Relaxed structures: In5GaAlN7

In In5GaAlN7, one N atom in 21 (site 2 of 7) was replaced by C, Si or As. All runs used one cell of 42 atoms, in which the atoms and the lattice relaxed.

In5GaAlN7 (Cm), relaxed in PBE:
{"group": "Cm", "cell": {"a": 5.979, "b": 3.452, "c": 19.986, "beta": 95.73}, "sites": [["Al", "2a", 0.4989, 0.5, 0.9966], ["Ga", "2a", 0.3574, 0.5, 0.5722], ["In", "2a", 0.0707, 0.5, 0.7122], ["In", "2a", 0.1447, 0, 0.4342], ["In", "2a", 0.2114, 0.5, 0.1343], ["In", "2a", 0.2873, 0, 0.8618], ["In", "2a", 0.4282, 0, 0.2844], ["N", "2a", 0.0339, 0.5, 0.6016], ["N", "2a", 0.1084, 0, 0.325], ["N", "2a", 0.1744, 0.5, 0.0232], ["N", "2a", 0.2509, 0, 0.7528], ["N", "2a", 0.3247, 0.5, 0.4742], ["N", "2a", 0.3918, 0, 0.1754], ["N", "2a", 0.4674, 0.5, 0.9023]]}

C substituting for N (site 2 of 7) in In5GaAlN7 (Cm), 1 in 21, relaxed in PBE:
42
Lattice="5.176 -2.9884 0.0001 5.1757 2.9878 0.0001 -1.725 0.9959 19.9543" pbc="T T T"
Al 0 0.004 0.046
Al 3.447 -0.003 0.046
Al 6.905 -0.003 0.046
N 0 0.013 1.92
N 3.44 -0.007 1.92
N 6.912 -0.007 1.921
In 5.176 0.996 2.732
In 3.451 -1.992 2.75
In 1.725 0.996 2.75
N 3.451 -1.992 4.938
N 1.725 0.996 4.938
C 5.176 0.996 4.897
In 5.177 -0.985 5.775
In 3.461 1.986 5.775
In 6.892 1.986 5.775
N 1.735 -0.99 7.975
N 5.176 -1.008 7.975
N 3.441 1.998 7.975
Ga 3.452 0.001 8.562
Ga 6.9 0 8.562
Ga 5.176 2.986 8.562
N 3.452 0.001 10.509
N 6.899 0.001 10.509
N 5.176 2.986 10.509
In 3.451 -1.992 11.302
In 1.725 0.996 11.302
In 5.176 0.996 11.308
N 3.451 -1.992 13.472
N 1.725 0.996 13.472
N 5.176 0.996 13.475
In 1.726 -0.996 14.28
In 5.176 -0.997 14.28
In 3.45 1.992 14.278
N 1.726 -0.996 16.448
N 5.176 -0.997 16.448
N 3.451 1.992 16.446
In 3.451 0.001 17.262
In 6.902 -0.001 17.262
In 5.175 2.987 17.262
N 3.451 0.002 19.47
N 6.904 -0.002 19.47
N 5.174 2.986 19.47

Si substituting for N (site 2 of 7) in In5GaAlN7 (Cm), 1 in 21, spin-polarized, relaxed in PBE:
42
Lattice="5.2071 -3.0063 -0.0005 5.2078 3.0075 -0.0002 -1.7371 1.0029 20.2365" pbc="T T T"
N 3.399 -0.041 1.837
N 7.015 -0.041 1.836
N 0 0.084 1.837
In 5.207 1.003 2.358
In 3.471 -2.004 2.767
In 1.736 1.003 2.768
Si 5.208 1.003 4.824
N 1.737 1.005 5.012
N 8.678 1.001 5.011
In 5.205 -1.177 6.01
In 1.887 -0.913 6.01
In 3.32 2.093 6.013
N 1.766 -0.984 8.201
N 5.207 -1.037 8.201
N 3.441 2.023 8.202
Ga 3.479 0.005 8.791
Ga 6.935 0.006 8.79
Ga 5.207 2.999 8.791
N 3.479 0.006 10.732
N 6.935 0.005 10.732
N 5.207 2.998 10.732
In 3.471 -2.003 11.515
In 1.735 1.003 11.515
In 5.208 1.003 11.538
N 3.47 -2.002 13.684
N 1.733 1.002 13.684
N 5.208 1.003 13.7
In 1.737 -1 14.489
In 5.206 -1.004 14.489
In 3.468 2.007 14.481
N 3.47 2.006 16.647
N 1.736 -1.001 16.661
N 5.206 -1.002 16.66
In 3.471 0.008 17.458
In 6.947 -0.001 17.457
In 5.201 3.004 17.458
N 3.471 0.015 19.67
N 6.954 -0.005 19.669
N 5.195 3.001 19.67
Al 3.47 -1.954 20.194
Al 1.692 0.978 20.194
Al 5.249 0.979 20.194

As substituting for N (site 2 of 7) in In5GaAlN7 (Cm), 1 in 21, relaxed in PBE:
42
Lattice="5.2279 -3.0183 -0.0003 5.228 3.0185 -0.0001 -1.7434 1.0065 20.1247" pbc="T T T"
N 3.421 -0.037 1.854
N 7.035 -0.037 1.854
N 0 0.074 1.854
In 5.228 1.006 2.356
In 3.485 -2.012 2.768
In 1.743 1.006 2.768
As 5.228 1.006 4.879
N 3.485 -2.012 4.973
N 1.742 1.006 4.974
In 5.228 -1.25 5.945
In 1.954 -0.884 5.945
In 3.274 2.134 5.945
N 1.774 -0.988 8.136
N 5.228 -1.042 8.136
N 3.453 2.031 8.135
Ga 3.492 0.005 8.72
Ga 6.963 0.004 8.72
Ga 5.228 3.01 8.72
N 3.494 0.006 10.664
N 6.962 0.005 10.664
N 5.227 3.008 10.664
In 3.485 -2.011 11.436
In 1.742 1.006 11.436
In 5.228 1.006 11.46
N 3.485 -2.01 13.607
N 1.741 1.006 13.608
N 5.229 1.006 13.625
In 1.745 -1.004 14.403
In 5.227 -1.009 14.403
In 3.482 2.014 14.395
N 1.743 -1.005 16.577
N 5.227 -1.007 16.577
N 3.484 2.013 16.565
In 3.485 0.007 17.364
In 6.974 -0.002 17.364
In 5.222 3.015 17.364
N 3.485 0.012 19.578
N 6.98 -0.005 19.578
N 5.217 3.013 19.578
Al 3.485 -1.961 20.098
Al 1.698 0.981 20.099
Al 5.271 0.981 20.099
